Relaxed structures: Mg2Cd3Zn3O8

The amount of Au in Mg2Cd3Zn3O8 was varied, by putting it in place of one Mg atom (site 2 of 2) in cells of 48 and 32 atoms. In each cell the atoms and the lattice relaxed.

Au substituting for Mg (site 2 of 2) in Mg2Cd3Zn3O8 (P3m1), 16.7% Au, spin-polarized, relaxed in PBEsol (VASP):
{"group": "P31m", "cell": {"a": 5.855, "c": 21.963}, "sites": [["Au", "1a", 0, 0, 0.6421], ["Cd", "1a", 0, 0, 0.8691], ["Cd", "2b", "1/3", "2/3", 0.876], ["Cd", "3c", 0, 0.3313, 0.4997], ["Cd", "3c", 0, 0.3343, 0.2436], ["Mg", "2b", "1/3", "2/3", 0.6291], ["Mg", "3c", 0, 0.3312, 0.0045], ["O", "1a", 0, 0, 0.0295], ["O", "1a", 0, 0, 0.2848], ["O", "1a", 0, 0, 0.5453], ["O", "1a", 0, 0, 0.7671], ["O", "2b", "1/3", "2/3", 0.0282], ["O", "2b", "1/3", "2/3", 0.2856], ["O", "2b", "1/3", "2/3", 0.54], ["O", "2b", "1/3", "2/3", 0.7757], ["O", "3c", 0, 0.3259, 0.9154], ["O", "3c", 0, 0.3323, 0.3995], ["O", "3c", 0, 0.3341, 0.143], ["O", "3c", 0, 0.379, 0.6592], ["Zn", "1a", 0, 0, 0.1183], ["Zn", "1a", 0, 0, 0.3733], ["Zn", "2b", "1/3", "2/3", 0.1173], ["Zn", "2b", "1/3", "2/3", 0.3742], ["Zn", "3c", 0, 0.3448, 0.7473]]}

Au substituting for Mg (site 2 of 2) in Mg2Cd3Zn3O8 (P3m1), 25% Au, relaxed in PBEsol (VASP):
32
Lattice="0.0026 -2.8797 1.6633 -0.0212 2.8952 1.6901 -44.9809 0.182 0.2455" pbc="T T T"
O -7.258 0.54 0.993
O -4.828 -1.082 1.529
Cd -2.626 -1.083 1.562
Zn -5.427 0.861 1.57
O -1.675 0.853 1.586
O -44.138 -0.891 1.824
Zn -42.183 -0.883 1.839
O -38.441 -0.863 1.842
Mg -44.701 1.036 1.837
Zn -36.496 -0.85 1.855
Au -8.478 -0.858 1.917
O -32.747 -0.824 1.853
Mg -30.796 -0.809 1.862
O -27.687 -0.795 1.872
Cd -25.488 -0.784 1.857
O -22.004 -0.771 1.868
Zn -20.054 -0.761 1.879
O -16.297 -0.737 1.908
Zn -14.362 -0.728 1.931
O -41.606 1.05 1.859
Cd -39.401 1.065 1.856
O -35.921 1.082 1.874
Cd -33.72 1.104 1.867
O -30.24 1.123 1.881
Zn -28.288 1.132 1.886
O -24.529 1.152 1.883
Mg -22.58 1.156 1.881
O -19.464 1.171 1.899
Cd -17.269 1.191 1.922
O -10.588 -0.737 1.977
O -13.768 1.205 1.95
Cd -11.58 1.19 1.994
